Crystal record: In4GaAl3N8 (Cm)

The starting structure is that of AlN (P6_3mc), with 1/2 of the Al replaced by In and 1/8 of the Al replaced by Ga in one ordered arrangement.

Method
Structure relaxed by PBE in the program VASP. Also run on that structure: LAK (VASP). Relaxed separately: the machine-learned potential PET-OMat-S.

Computing times, on virtual CPUs of a shared server
Method | k-points | One run
PBE (VASP) | 7×5×7 | 4.1 min on 4 CPUs
LAK (VASP) | 7×5×7 | 5.8 min on 8 CPUs
PET-OMat-S | n/a | under 1 s on 1 CPU
One run is the wall time to compute the 16-atom cell from scratch, at fixed geometry with those k-points, plus any analysis of its bands, orbitals and charges, which differs between methods.

Structure
data_In4GaAl3N8
_symmetry_space_group_name_H-M 'Cm'
_symmetry_Int_Tables_number 8
_cell_length_a 22.569
_cell_length_b 3.347
_cell_length_c 5.848
_cell_angle_alpha 90
_cell_angle_beta 104.65
_cell_angle_gamma 90
loop_
_atom_site_label
_atom_site_fract_x
_atom_site_fract_y
_atom_site_fract_z
N1 0.28 0 0.9212
N2 0.9081 0 0.2733
N3 0.7873 0 0.482
N4 0.4052 0 0.7113
N5 0.519 0 0.1946
N6 0.1672 0 0.4922
N7 0.0228 0 0.6779
N8 0.6541 0 0.9897
Al1 0.8764 0 0.5459
Al2 0.2555 0 0.5887
Al3 0.9944 0 0.3336
Ga1 0.4956 0 0.8203
In1 0.3779 0 0.0426
In2 0.7519 0 0.095
In3 0.6214 0 0.2939
In4 0.1231 0 0.7778

Properties
Method | Band gap (eV) | Formation energy (eV/atom) | Volume per atom (Å³) | Bulk modulus (GPa)
PBE | 0.71 | −0.452 | 13.35 | n/a
PET-OMat-S | n/a | −0.511 | 13.35 | 145
LAK | 1.40 | n/a | n/a | n/a

In PBE the gap is direct; the valence edge is mainly N p; the conduction edge is mainly N s and In s.

Stability
At 0 K, PET-OMat-S finds no imaginary vibration in a supercell of 32 atoms.